Relaxed structures: Ba2CaTi3O9

Biaxial strain was applied to Ba2CaTi3O9 in the (001) plane. Positive strain is tensile. Indices refer to the conventional cell of the ordered crystal (Amm2). The atoms and the rest of the lattice relaxed, so that the only stress is the imposed one.

Ba2CaTi3O9 (Amm2), -1.5% biaxial strain in the (001) plane, relaxed in PBE (Quantum ESPRESSO):
{"group": "Amm2", "cell": {"a": 3.879, "b": 5.616, "c": 17.452}, "sites": [["Ba", "2a", 0, 0, 0.3357], ["Ba", "2a", 0, 0, 0.6679], ["Ca", "2a", 0, 0, 0.0162], ["O", "2a", 0, 0, 0.1542], ["O", "2a", 0, 0, 0.4954], ["O", "2a", 0, 0, 0.8283], ["O", "4e", 0.5, 0.2425, 0.2431], ["O", "4e", 0.5, 0.2445, 0.9138], ["O", "4e", 0.5, 0.245, 0.0739], ["Ti", "2b", 0.5, 0, 0.1714], ["Ti", "2b", 0.5, 0, 0.5046], ["Ti", "2b", 0.5, 0, 0.8446]]}

Ba2CaTi3O9 (Amm2), -0.75% biaxial strain in the (001) plane, relaxed in PBE (Quantum ESPRESSO):
{"group": "Amm2", "cell": {"a": 3.909, "b": 5.659, "c": 17.358}, "sites": [["Ba", "2a", 0, 0, 0.3356], ["Ba", "2a", 0, 0, 0.6681], ["Ca", "2a", 0, 0, 0.0158], ["O", "2a", 0, 0, 0.1542], ["O", "2a", 0, 0, 0.4958], ["O", "2a", 0, 0, 0.829], ["O", "4e", 0.5, 0.2421, 0.243], ["O", "4e", 0.5, 0.2445, 0.9137], ["O", "4e", 0.5, 0.2455, 0.0739], ["Ti", "2b", 0.5, 0, 0.1712], ["Ti", "2b", 0.5, 0, 0.5047], ["Ti", "2b", 0.5, 0, 0.8445]]}

Ba2CaTi3O9 (Amm2), +0.75% biaxial strain in the (001) plane, relaxed in PBE (Quantum ESPRESSO):
{"group": "Amm2", "cell": {"a": 3.968, "b": 5.745, "c": 17.196}, "sites": [["Ba", "2a", 0, 0, 0.3355], ["Ba", "2a", 0, 0, 0.6684], ["Ca", "2a", 0, 0, 0.0151], ["O", "2a", 0, 0, 0.1541], ["O", "2a", 0, 0, 0.4963], ["O", "2a", 0, 0, 0.8303], ["O", "4e", 0.5, 0.2409, 0.2426], ["O", "4e", 0.5, 0.2442, 0.9133], ["O", "4e", 0.5, 0.2468, 0.0739], ["Ti", "2b", 0.5, 0, 0.1708], ["Ti", "2b", 0.5, 0, 0.505], ["Ti", "2b", 0.5, 0, 0.8447]]}

Ba2CaTi3O9 (Amm2), +1.5% biaxial strain in the (001) plane, relaxed in PBE (Quantum ESPRESSO):
{"group": "Amm2", "cell": {"a": 3.997, "b": 5.788, "c": 17.121}, "sites": [["Ba", "2a", 0, 0, 0.3355], ["Ba", "2a", 0, 0, 0.6686], ["Ca", "2a", 0, 0, 0.0147], ["O", "2a", 0, 0, 0.154], ["O", "2a", 0, 0, 0.4966], ["O", "2a", 0, 0, 0.8309], ["O", "4e", 0.5, 0.2401, 0.2425], ["O", "4e", 0.5, 0.2439, 0.9132], ["O", "4e", 0.5, 0.2477, 0.0739], ["Ti", "2b", 0.5, 0, 0.1707], ["Ti", "2b", 0.5, 0, 0.5052], ["Ti", "2b", 0.5, 0, 0.8449]]}

Ba2CaTi3O9 (Amm2), +1.5% biaxial strain in the (001) plane, other dimensions held, relaxed in PBE (Quantum ESPRESSO):
{"group": "Amm2", "cell": {"a": 3.997, "b": 5.788, "c": 17.275}, "sites": [["Ba", "2a", 0, 0, 0.336], ["Ba", "2a", 0, 0, 0.6689], ["Ca", "2a", 0, 0, 0.0164], ["O", "2a", 0, 0, 0.1539], ["O", "2a", 0, 0, 0.4963], ["O", "2a", 0, 0, 0.8301], ["O", "4e", 0.5, 0.2396, 0.2419], ["O", "4e", 0.5, 0.2439, 0.9128], ["O", "4e", 0.5, 0.248, 0.0734], ["Ti", "2b", 0.5, 0, 0.1712], ["Ti", "2b", 0.5, 0, 0.5055], ["Ti", "2b", 0.5, 0, 0.8454]]}
